Relaxed structures: NbAu2

In NbAu2, one Nb atom in 9 was replaced by Cr, Pb or Bi. All runs used one cell of 27 atoms, in which the atoms and the lattice relaxed.

Cr substituting for Nb in NbAu2 (P6/mmm), 1 in 9, spin-polarized, relaxed in r2SCAN:
{"group": "P6/mmm", "cell": {"a": 8.074, "c": 8.239}, "sites": [["Au", "6k", 0, 0.3338, 0.5], ["Au", "12n", 0, 0.3331, 0.1664], ["Cr", "1a", 0, 0, 0], ["Nb", "2c", "1/3", "2/3", 0], ["Nb", "2e", 0, 0, 0.3429], ["Nb", "4h", "1/3", "2/3", 0.3324]]}

Cr substituting for Nb in NbAu2 (P6/mmm), 1 in 9, spin-polarized, relaxed in PBEsol:
{"group": "P6/mmm", "cell": {"a": 8.004, "c": 8.171}, "sites": [["Au", "6k", 0, 0.3334, 0.5], ["Au", "12n", 0, 0.3331, 0.1663], ["Cr", "1a", 0, 0, 0], ["Nb", "2c", "1/3", "2/3", 0], ["Nb", "2e", 0, 0, 0.3368], ["Nb", "4h", "1/3", "2/3", 0.3332]]}

Cr substituting for Nb in NbAu2 (P6/mmm), 1 in 9, spin-polarized, relaxed in r2SCAN+rVV10:
{"group": "P6/mmm", "cell": {"a": 8.04, "c": 8.205}, "sites": [["Au", "6k", 0, 0.3337, 0.5], ["Au", "12n", 0, 0.3331, 0.1664], ["Cr", "1a", 0, 0, 0], ["Nb", "2c", "1/3", "2/3", 0], ["Nb", "2e", 0, 0, 0.3417], ["Nb", "4h", "1/3", "2/3", 0.3326]]}

Cr substituting for Nb in NbAu2 (P6/mmm), 1 in 9, spin-polarized, relaxed in HSE06:
{"group": "P6/mmm", "cell": {"a": 8.076, "c": 8.2}, "sites": [["Au", "6k", 0, 0.3338, 0.5], ["Au", "12n", 0, 0.3334, 0.1666], ["Cr", "1a", 0, 0, 0], ["Nb", "2c", "1/3", "2/3", 0], ["Nb", "2e", 0, 0, 0.3456], ["Nb", "4h", "1/3", "2/3", 0.3322]]}

Cr substituting for Nb in NbAu2 (P6/mmm), 1 in 9, spin-polarized, relaxed in HISS (doubtful):
{"group": "P6/mmm", "cell": {"a": 8.066, "c": 8.191}, "sites": [["Au", "6k", 0, 0.3338, 0.5], ["Au", "12n", 0, 0.3334, 0.1666], ["Cr", "1a", 0, 0, 0], ["Nb", "2c", "1/3", "2/3", 0], ["Nb", "2e", 0, 0, 0.346], ["Nb", "4h", "1/3", "2/3", 0.3329]]}

Pb substituting for Nb in NbAu2 (P6/mmm), 1 in 9, relaxed in r2SCAN:
{"group": "P6/mmm", "cell": {"a": 8.142, "c": 8.296}, "sites": [["Au", "6k", 0, 0.3341, 0.5], ["Au", "12n", 0, 0.3362, 0.1692], ["Nb", "2c", "1/3", "2/3", 0], ["Nb", "2e", 0, 0, 0.3518], ["Nb", "4h", "1/3", "2/3", 0.3311], ["Pb", "1a", 0, 0, 0]]}

Pb substituting for Nb in NbAu2 (P6/mmm), 1 in 9, relaxed in PBEsol:
{"group": "P6/mmm", "cell": {"a": 8.067, "c": 8.248}, "sites": [["Au", "6k", 0, 0.3339, 0.5], ["Au", "12n", 0, 0.3362, 0.1692], ["Nb", "2c", "1/3", "2/3", 0], ["Nb", "2e", 0, 0, 0.3488], ["Nb", "4h", "1/3", "2/3", 0.3315], ["Pb", "1a", 0, 0, 0]]}

Pb substituting for Nb in NbAu2 (P6/mmm), 1 in 9, relaxed in r2SCAN+rVV10:
{"group": "P6/mmm", "cell": {"a": 8.103, "c": 8.264}, "sites": [["Au", "6k", 0, 0.334, 0.5], ["Au", "12n", 0, 0.3361, 0.1692], ["Nb", "2c", "1/3", "2/3", 0], ["Nb", "2e", 0, 0, 0.3501], ["Nb", "4h", "1/3", "2/3", 0.3315], ["Pb", "1a", 0, 0, 0]]}

Pb substituting for Nb in NbAu2 (P6/mmm), 1 in 9, relaxed in HSE06:
{"group": "P6/mmm", "cell": {"a": 8.148, "c": 8.246}, "sites": [["Au", "6k", 0, 0.3344, 0.5], ["Au", "12n", 0, 0.3362, 0.1691], ["Nb", "2c", "1/3", "2/3", 0], ["Nb", "2e", 0, 0, 0.3562], ["Nb", "4h", "1/3", "2/3", 0.3305], ["Pb", "1a", 0, 0, 0]]}

Pb substituting for Nb in NbAu2 (P6/mmm), 1 in 9, relaxed in HISS:
{"group": "P6/mmm", "cell": {"a": 8.14, "c": 8.227}, "sites": [["Au", "6k", 0, 0.3345, 0.5], ["Au", "12n", 0, 0.3361, 0.1689], ["Nb", "2c", "1/3", "2/3", 0], ["Nb", "2e", 0, 0, 0.3576], ["Nb", "4h", "1/3", "2/3", 0.3313], ["Pb", "1a", 0, 0, 0]]}

Bi substituting for Nb in NbAu2 (P6/mmm), 1 in 9, relaxed in r2SCAN:
{"group": "P6/mmm", "cell": {"a": 8.141, "c": 8.305}, "sites": [["Au", "6k", 0, 0.334, 0.5], ["Au", "12n", 0, 0.3365, 0.1695], ["Bi", "1a", 0, 0, 0], ["Nb", "2c", "1/3", "2/3", 0], ["Nb", "2e", 0, 0, 0.3495], ["Nb", "4h", "1/3", "2/3", 0.3311]]}

Bi substituting for Nb in NbAu2 (P6/mmm), 1 in 9, relaxed in PBEsol:
{"group": "P6/mmm", "cell": {"a": 8.067, "c": 8.258}, "sites": [["Au", "6k", 0, 0.3338, 0.5], ["Au", "12n", 0, 0.3364, 0.1696], ["Bi", "1a", 0, 0, 0], ["Nb", "2c", "1/3", "2/3", 0], ["Nb", "2e", 0, 0, 0.3472], ["Nb", "4h", "1/3", "2/3", 0.3316]]}

Bi substituting for Nb in NbAu2 (P6/mmm), 1 in 9, relaxed in r2SCAN+rVV10:
{"group": "P6/mmm", "cell": {"a": 8.103, "c": 8.274}, "sites": [["Au", "6k", 0, 0.3339, 0.5], ["Au", "12n", 0, 0.3364, 0.1695], ["Bi", "1a", 0, 0, 0], ["Nb", "2c", "1/3", "2/3", 0], ["Nb", "2e", 0, 0, 0.348], ["Nb", "4h", "1/3", "2/3", 0.3315]]}

Bi substituting for Nb in NbAu2 (P6/mmm), 1 in 9, relaxed in HSE06:
{"group": "P6/mmm", "cell": {"a": 8.143, "c": 8.252}, "sites": [["Au", "6k", 0, 0.3341, 0.5], ["Au", "12n", 0, 0.3365, 0.1694], ["Bi", "1a", 0, 0, 0], ["Nb", "2c", "1/3", "2/3", 0], ["Nb", "2e", 0, 0, 0.3528], ["Nb", "4h", "1/3", "2/3", 0.3302]]}

Bi substituting for Nb in NbAu2 (P6/mmm), 1 in 9, relaxed in HISS:
{"group": "P6/mmm", "cell": {"a": 8.133, "c": 8.236}, "sites": [["Au", "6k", 0, 0.3341, 0.5], ["Au", "12n", 0, 0.3364, 0.1693], ["Bi", "1a", 0, 0, 0], ["Nb", "2c", "1/3", "2/3", 0], ["Nb", "2e", 0, 0, 0.3533], ["Nb", "4h", "1/3", "2/3", 0.331]]}
